Relaxed structures: SnSi3Ge4

In SnSi3Ge4, one Sn atom in 4 was replaced by Al, Ga or Sb. All runs used one cell of 32 atoms, in which the atoms and the lattice relaxed.

SnSi3Ge4 (P-43m), relaxed in r2SCAN+rVV10 (VASP):
{"group": "P-43m", "cell": {"a": 5.68}, "sites": [["Ge", "4e", 0.2614, 0.2614, 0.7386], ["Si", "3c", 0, 0.5, 0.5], ["Sn", "1a", 0, 0, 0]]}

Al substituting for Sn in SnSi3Ge4 (P-43m), 1 in 4, relaxed in r2SCAN (our DFT code):
{"group": "I-43m", "cell": {"a": 11.326}, "sites": [["Al", "2a", 0, 0, 0], ["Ge", "8c", 0.1244, 0.1244, 0.8756], ["Ge", "24g", 0.1312, 0.3686, 0.6314], ["Si", "24g", 0.0012, 0.2483, 0.7517], ["Sn", "6b", 0, 0, 0.5]]}

Al substituting for Sn in SnSi3Ge4 (P-43m), 1 in 4, relaxed in r2SCAN+rVV10 (VASP):
{"group": "I-43m", "cell": {"a": 11.315}, "sites": [["Al", "2a", 0, 0, 0], ["Ge", "8c", 0.1243, 0.1243, 0.8757], ["Ge", "24g", 0.1312, 0.3686, 0.6314], ["Si", "24g", 0.0012, 0.2483, 0.7517], ["Sn", "6b", 0, 0, 0.5]]}

Ga substituting for Sn in SnSi3Ge4 (P-43m), 1 in 4, relaxed in r2SCAN (our DFT code):
{"group": "I-43m", "cell": {"a": 11.316}, "sites": [["Ga", "2a", 0, 0, 0], ["Ge", "8c", 0.1233, 0.1233, 0.8767], ["Ge", "24g", 0.1311, 0.3684, 0.6316], ["Si", "24g", 0.0009, 0.248, 0.752], ["Sn", "6b", 0, 0, 0.5]]}

Ga substituting for Sn in SnSi3Ge4 (P-43m), 1 in 4, relaxed in PBEsol (our DFT code):
{"group": "I-43m", "cell": {"a": 11.3}, "sites": [["Ga", "2a", 0, 0, 0], ["Ge", "8c", 0.1232, 0.1232, 0.8768], ["Ge", "24g", 0.1313, 0.3683, 0.6317], ["Si", "24g", 0.0011, 0.2479, 0.7521], ["Sn", "6b", 0, 0, 0.5]]}

Ga substituting for Sn in SnSi3Ge4 (P-43m), 1 in 4, relaxed in r2SCAN+rVV10 (VASP):
{"group": "I-43m", "cell": {"a": 11.304}, "sites": [["Ga", "2a", 0, 0, 0], ["Ge", "8c", 0.1231, 0.1231, 0.8769], ["Ge", "24g", 0.1311, 0.3684, 0.6316], ["Si", "24g", 0.001, 0.2479, 0.7521], ["Sn", "6b", 0, 0, 0.5]]}

Sb substituting for Sn in SnSi3Ge4 (P-43m), 1 in 4, relaxed in r2SCAN (our DFT code):
{"group": "I-43m", "cell": {"a": 11.367}, "sites": [["Ge", "8c", 0.133, 0.133, 0.867], ["Ge", "24g", 0.1304, 0.3687, 0.6313], ["Sb", "2a", 0, 0, 0], ["Si", "24g", 0.0018, 0.2503, 0.2503], ["Sn", "6b", 0, 0, 0.5]]}

Sb substituting for Sn in SnSi3Ge4 (P-43m), 1 in 4, relaxed in PBEsol (our DFT code):
{"group": "I-43m", "cell": {"a": 11.353}, "sites": [["Ge", "8c", 0.1331, 0.1331, 0.8669], ["Ge", "24g", 0.1303, 0.3686, 0.6314], ["Sb", "2a", 0, 0, 0], ["Si", "24g", 0.0019, 0.2503, 0.2503], ["Sn", "6b", 0, 0, 0.5]]}

Sb substituting for Sn in SnSi3Ge4 (P-43m), 1 in 4, relaxed in r2SCAN+rVV10 (VASP):
{"group": "I-43m", "cell": {"a": 11.356}, "sites": [["Ge", "8c", 0.1331, 0.1331, 0.8669], ["Ge", "24g", 0.1304, 0.3687, 0.6313], ["Sb", "2a", 0, 0, 0], ["Si", "24g", 0.0018, 0.2503, 0.2503], ["Sn", "6b", 0, 0, 0.5]]}
